Relaxed structures: RuCo2Cu

One point defect at a time was put into RuCo2Cu: Ru-on-Cu antisite; Co-on-Ru antisite. The perfect cell has 32 atoms. Its lattice was held, and the atoms relaxed.

RuCo2Cu (P4/mmm), spin-polarized, relaxed in PBEsol:
{"group": "P4/mmm", "cell": {"a": 3.632, "c": 3.516}, "sites": [["Co", "2e", 0, 0.5, 0.5], ["Cu", "1c", 0.5, 0.5, 0], ["Ru", "1a", 0, 0, 0]]}

A neutral Ru-on-Cu antisite in RuCo2Cu (P4/mmm), 32-atom cell, spin-polarized, relaxed in PBEsol:
{"group": "I4/mmm", "cell": {"a": 7.264, "c": 14.064}, "sites": [["Co", "16n", 0, 0.2496, 0.1246], ["Co", "16n", 0, 0.2509, 0.3739], ["Cu", "2a", 0, 0, 0], ["Cu", "4c", 0, 0.5, 0], ["Cu", "4d", 0, 0.5, 0.25], ["Cu", "4e", 0, 0, 0.2497], ["Ru", "2b", 0, 0, 0.5], ["Ru", "8f", 0.25, 0.25, 0.25], ["Ru", "8h", 0.2498, 0.2498, 0]]}

A neutral Co-on-Ru antisite in RuCo2Cu (P4/mmm), 32-atom cell, spin-polarized, relaxed in PBEsol:
{"group": "I4/mmm", "cell": {"a": 7.264, "c": 14.064}, "sites": [["Co", "2a", 0, 0, 0], ["Co", "16n", 0, 0.245, 0.1239], ["Co", "16n", 0, 0.2517, 0.3756], ["Cu", "8f", 0.25, 0.25, 0.25], ["Cu", "8h", 0.2471, 0.2471, 0], ["Ru", "2b", 0, 0, 0.5], ["Ru", "4c", 0, 0.5, 0], ["Ru", "4d", 0, 0.5, 0.25], ["Ru", "4e", 0, 0, 0.2519]]}
